Relaxed structures: CaSnO3

In CaSnO3, one Ca atom in 8 was replaced by Na or Bi. All runs used one cell of 40 atoms, in which the atoms and the lattice relaxed.

CaSnO3 (Pnma), relaxed in r2SCAN+D3(BJ)-ATM:
{"group": "Pnma", "cell": {"a": 5.673, "b": 7.875, "c": 5.499}, "sites": [["Ca", "4c", 0.0538, 0.25, 0.4857], ["O", "4c", 0.0387, 0.75, 0.104], ["O", "8d", 0.201, 0.5544, 0.6975], ["Sn", "4a", 0, 0, 0]]}

Na substituting for Ca in CaSnO3 (Pnma), 1 in 8, spin-polarized, relaxed in r2SCAN:
40
Lattice="-5.6783 0 -5.5131 5.6907 0 -5.526 0.0062 -7.8867 -5.5196" pbc="T T T"
O -1.166 -7.469 -14.93
Sn 2.826 -7.871 -13.801
Na 0.262 -5.915 -13.818
O -0.217 -5.915 -11.543
Sn 0.018 -3.943 -11.05
Sn -5.656 -7.87 -11.028
Ca -2.523 -5.915 -10.95
Ca 3.159 -5.915 -10.972
O 0.217 -1.966 -10.467
O -3.913 -7.538 -10.006
O -3.913 -4.292 -10.006
O 1.705 -7.46 -9.944
O 1.705 -4.37 -9.944
O -1.135 -7.491 -9.363
O 4.513 -4.361 -9.417
O -1.135 -4.339 -9.363
O -2.618 -1.961 -8.83
O 3.067 -1.982 -8.836
Ca 0.291 -5.915 -8.371
Sn 2.845 -7.875 -8.272
Sn -2.865 -3.959 -8.275
Sn 2.845 -3.955 -8.272
Ca -0.302 -1.995 -8.196
O -3.035 -5.915 -7.711
O 2.614 -5.915 -7.701
O 1.147 -3.531 -7.195
O 1.186 -0.498 -7.155
O -4.499 -3.445 -7.148
O -1.681 -3.526 -6.618
O 4.01 -3.511 -6.634
O -1.674 -0.432 -6.627
O 4.003 -0.417 -6.624
O -0.203 -5.915 -6.1
Ca -3.13 -1.96 -5.587
Ca 2.554 -1.983 -5.593
Sn 0.023 -3.96 -5.515
Sn 0.012 -0.001 -5.531
O 0.21 -1.977 -4.947
Ca -0.308 -1.949 -2.676
O 1.141 -0.412 -1.675

Na substituting for Ca in CaSnO3 (Pnma), 1 in 8, spin-polarized, relaxed in PBEsol:
40
Lattice="-5.6833 0 -5.5096 5.6918 0 -5.5184 0.0043 -7.8869 -5.514" pbc="T T T"
O -1.166 -7.451 -14.911
Sn 2.82 -7.872 -13.786
Na 0.241 -5.915 -13.803
O -0.247 -5.915 -11.545
Sn -5.666 -7.871 -11.015
Sn 0.015 -3.942 -11.037
Ca -2.521 -5.915 -10.938
Ca 3.17 -5.915 -10.948
O 0.233 -1.968 -10.432
O -3.902 -7.532 -10.017
O -3.902 -4.298 -10.017
O 1.707 -7.438 -9.94
O 1.707 -4.392 -9.94
O 4.518 -4.38 -9.402
O -1.132 -7.474 -9.343
O -1.132 -4.356 -9.343
O -2.607 -1.964 -8.845
O 3.081 -1.979 -8.85
Ca 0.303 -5.915 -8.367
Sn 2.848 -7.878 -8.268
Sn -2.872 -3.959 -8.268
Sn 2.848 -3.953 -8.268
Ca -0.316 -2 -8.181
O -3.064 -5.915 -7.677
O 2.6 -5.915 -7.671
O 1.14 -3.519 -7.195
O 1.179 -0.523 -7.151
O -4.509 -3.42 -7.146
O -1.69 -3.505 -6.608
O 4.008 -3.491 -6.621
O -1.68 -0.453 -6.617
O 3.998 -0.438 -6.613
O -0.222 -5.915 -6.118
Ca -3.143 -1.954 -5.588
Ca 2.544 -1.989 -5.593
Sn 0.017 -3.959 -5.506
Sn 0.011 -0.001 -5.523
O 0.229 -1.975 -4.918
Ca -0.32 -1.943 -2.667
O 1.135 -0.425 -1.681

Na substituting for Ca in CaSnO3 (Pnma), 1 in 8, spin-polarized, relaxed in r2SCAN+D3(BJ)-ATM:
40
Lattice="-5.6673 0 -5.4992 5.68 0 -5.5124 0.0064 -7.8648 -5.5058" pbc="T T T"
O -1.16 -7.442 -14.889
Sn 2.822 -7.85 -13.767
Na 0.272 -5.899 -13.784
O -0.215 -5.899 -11.524
Sn -5.644 -7.848 -11.001
Sn 0.018 -3.933 -11.024
Ca -2.513 -5.899 -10.92
Ca 3.153 -5.899 -10.946
O 0.216 -1.96 -10.437
O -3.905 -7.514 -9.982
O -3.905 -4.283 -9.982
O 1.705 -7.438 -9.921
O 1.705 -4.359 -9.921
O 4.507 -4.355 -9.39
O -1.132 -7.468 -9.338
O -1.132 -4.329 -9.338
O -2.611 -1.954 -8.812
O 3.063 -1.978 -8.818
Ca 0.292 -5.899 -8.351
Sn 2.839 -7.852 -8.25
Sn -2.859 -3.947 -8.255
Sn 2.839 -3.945 -8.25
Ca -0.303 -1.99 -8.174
O -3.031 -5.899 -7.689
O 2.607 -5.899 -7.676
O 1.143 -3.52 -7.179
O -4.491 -3.433 -7.133
O 1.182 -0.5 -7.139
O -1.681 -3.516 -6.597
O 4.001 -3.499 -6.615
O -1.673 -0.434 -6.609
O 3.993 -0.417 -6.604
O -0.204 -5.899 -6.088
Ca -3.127 -1.956 -5.574
Ca 2.547 -1.976 -5.58
Sn 0.023 -3.949 -5.502
Sn 0.012 0.001 -5.518
O 0.21 -1.972 -4.931
Ca -0.31 -1.943 -2.669
O 1.136 -0.412 -1.673

Bi substituting for Ca in CaSnO3 (Pnma), 1 in 8, relaxed in r2SCAN:
40
Lattice="-5.7296 0 -5.5373 5.748 0 -5.5561 0.0092 -7.9565 -5.5467" pbc="T T T"
O -1.136 -7.522 -14.964
Bi 0.322 -5.967 -13.918
O -0.214 -5.967 -11.669
Sn 0.013 -3.946 -11.07
Ca -2.538 -5.967 -11.003
Ca 3.191 -5.967 -11.013
O 0.261 -1.975 -10.505
O -4.012 -7.507 -9.984
O 1.729 -7.516 -10
O -4.012 -4.427 -9.984
O 1.729 -4.419 -10
O -1.137 -7.509 -9.419
O -1.137 -4.426 -9.419
O 4.593 -4.413 -9.427
O -2.614 -1.984 -8.906
O 3.125 -1.995 -8.915
Ca 0.327 -5.967 -8.41
Sn -2.83 -3.959 -8.318
Sn 2.858 -3.971 -8.315
Ca -0.301 -1.961 -8.24
O -3.049 -5.967 -7.735
O 2.659 -5.967 -7.739
O -4.594 -3.598 -7.238
O 1.164 -3.508 -7.227
O 1.145 -0.38 -7.248
O 4.036 -3.543 -6.65
O -1.709 -3.53 -6.634
O -1.703 -0.436 -6.641
O 4.03 -0.448 -6.643
O -0.224 -5.967 -6.133
Sn 0.014 -3.974 -5.576
Ca -3.162 -1.99 -5.618
Ca 2.577 -1.988 -5.628
Sn 0.004 -0.033 -5.523
O 0.252 -2.004 -4.958
Sn -2.839 -0.019 -2.772
Sn 2.849 -0.007 -2.768
Ca -0.31 -2.017 -2.693
O 1.155 -0.471 -1.68
Sn 0.005 -0.004 -0.029

Bi substituting for Ca in CaSnO3 (Pnma), 1 in 8, relaxed in PBEsol:
40
Lattice="-5.7302 0 -5.5317 5.7489 0 -5.5508 0.0093 -7.9493 -5.5412" pbc="T T T"
O -1.138 -7.503 -14.951
Bi 0.345 -5.962 -13.909
O -0.235 -5.962 -11.665
Sn 0.013 -3.942 -11.059
Ca -2.531 -5.962 -10.99
Ca 3.2 -5.962 -10.992
O 0.285 -1.973 -10.472
O -4.01 -7.477 -9.977
O 1.733 -7.492 -9.996
O -4.01 -4.447 -9.977
O 1.733 -4.432 -9.996
O -1.132 -7.487 -9.404
O -1.132 -4.437 -9.404
O 4.592 -4.421 -9.419
O -2.595 -1.982 -8.92
O 3.144 -1.993 -8.93
Ca 0.331 -5.962 -8.412
Sn -2.827 -3.954 -8.309
Sn 2.857 -3.968 -8.306
Ca -0.308 -1.952 -8.23
O -3.051 -5.962 -7.702
O 2.633 -5.962 -7.707
O 1.133 -0.38 -7.255
O -4.607 -3.595 -7.245
O 1.162 -3.475 -7.223
O -1.714 -3.503 -6.622
O 4.029 -3.524 -6.636
O -1.71 -0.451 -6.627
O 4.025 -0.471 -6.631
O -0.243 -5.962 -6.154
Sn 0.014 -3.971 -5.572
Ca -3.167 -1.987 -5.615
Ca 2.573 -1.987 -5.624
Sn 0.003 -0.033 -5.518
O 0.275 -2.002 -4.93
Sn -2.836 -0.02 -2.768
Sn 2.848 -0.007 -2.764
Ca -0.317 -2.022 -2.688
O 1.152 -0.499 -1.681
Sn 0.004 -0.004 -0.031

Bi substituting for Ca in CaSnO3 (Pnma), 1 in 8, relaxed in r2SCAN+D3(BJ)-ATM:
40
Lattice="-5.7183 0 -5.523 5.7371 0 -5.5423 0.0094 -7.9365 -5.5326" pbc="T T T"
O -1.132 -7.503 -14.925
Bi 0.321 -5.952 -13.882
O -0.215 -5.952 -11.64
Ca -2.531 -5.952 -10.974
Ca 3.187 -5.952 -10.986
Sn 0.013 -3.935 -11.041
O 0.262 -1.969 -10.475
O -4 -7.49 -9.963
O 1.729 -7.495 -9.978
O -4 -4.415 -9.963
O 1.729 -4.409 -9.978
O -1.132 -7.49 -9.392
O -1.132 -4.415 -9.392
O 4.586 -4.402 -9.402
O -2.608 -1.978 -8.886
O 3.119 -1.99 -8.895
Ca 0.329 -5.952 -8.389
Sn 2.852 -3.961 -8.294
Sn -2.824 -3.949 -8.297
Ca -0.302 -1.956 -8.218
O -3.041 -5.952 -7.713
O 2.655 -5.952 -7.717
O -4.586 -3.588 -7.222
O 1.159 -3.498 -7.213
O 1.141 -0.38 -7.231
O -1.708 -3.519 -6.614
O 4.026 -3.534 -6.631
O -1.701 -0.435 -6.622
O 4.02 -0.449 -6.624
O -0.224 -5.952 -6.12
Sn 0.014 -3.964 -5.562
Ca -3.158 -1.984 -5.604
Ca 2.57 -1.984 -5.614
Sn 0.004 -0.033 -5.509
O 0.253 -1.999 -4.942
Sn -2.834 -0.019 -2.765
Sn 2.843 -0.007 -2.762
Ca -0.312 -2.012 -2.686
O 1.149 -0.47 -1.68
Sn 0.005 -0.004 -0.029
